Relaxed structures: Sn

A uniaxial stress strained pure Sn along [001]. Positive strain is tensile. The atoms and the rest of the lattice relaxed, so that the only stress is the imposed one.

Sn (Fd-3m), relaxed in PBE+D3(BJ) (CP2K):
{"group": "Fd-3m", "origin": 2, "cell": {"a": 6.603}, "sites": [["Sn", "8b", 0.125, 0.125, 0.625]]}

Sn (Fd-3m), -1.6% uniaxial strain along [001], relaxed in PBE (VASP):
{"group": "I4_1/amd", "origin": 2, "cell": {"a": 4.732, "c": 6.55}, "sites": [["Sn", "4a", 0, 0.25, 0.875]]}

Sn (Fd-3m), -1.6% uniaxial strain along [001], relaxed in PBE+D3(BJ) (CP2K):
{"group": "I4_1/amd", "origin": 2, "cell": {"a": 4.694, "c": 6.497}, "sites": [["Sn", "4a", 0, 0.25, 0.875]]}

Sn (Fd-3m), -0.8% uniaxial strain along [001], relaxed in PBE (VASP):
{"group": "I4_1/amd", "origin": 2, "cell": {"a": 4.72, "c": 6.603}, "sites": [["Sn", "4a", 0, 0.25, 0.875]]}

Sn (Fd-3m), +0.8% uniaxial strain along [001], relaxed in PBE (VASP):
{"group": "I4_1/amd", "origin": 2, "cell": {"a": 4.694, "c": 6.709}, "sites": [["Sn", "4a", 0, 0.25, 0.875]]}

Sn (Fd-3m), +0.8% uniaxial strain along [001], relaxed in PBE+D3(BJ) (CP2K):
{"group": "I4_1/amd", "origin": 2, "cell": {"a": 4.657, "c": 6.656}, "sites": [["Sn", "4a", 0, 0.25, 0.875]]}

Sn (Fd-3m), +1.6% uniaxial strain along [001], relaxed in PBE (VASP):
{"group": "I4_1/amd", "origin": 2, "cell": {"a": 4.682, "c": 6.763}, "sites": [["Sn", "4a", 0, 0.25, 0.875]]}

Sn (Fd-3m), +1.6% uniaxial strain along [001], relaxed in PBE+D3(BJ) (CP2K):
{"group": "I4_1/amd", "origin": 2, "cell": {"a": 4.645, "c": 6.708}, "sites": [["Sn", "4a", 0, 0.25, 0.875]]}

Sn (Fd-3m), +1.6% uniaxial strain along [001], other dimensions held, relaxed in PBE (VASP):
{"group": "I4_1/amd", "origin": 2, "cell": {"a": 4.707, "c": 6.763}, "sites": [["Sn", "4a", 0, 0.25, 0.875]]}

Sn (Fd-3m), +1.6% uniaxial strain along [001], other dimensions held, relaxed in PBE+D3(BJ) (CP2K):
{"group": "I4_1/amd", "origin": 2, "cell": {"a": 4.669, "c": 6.708}, "sites": [["Sn", "4a", 0, 0.25, 0.875]]}
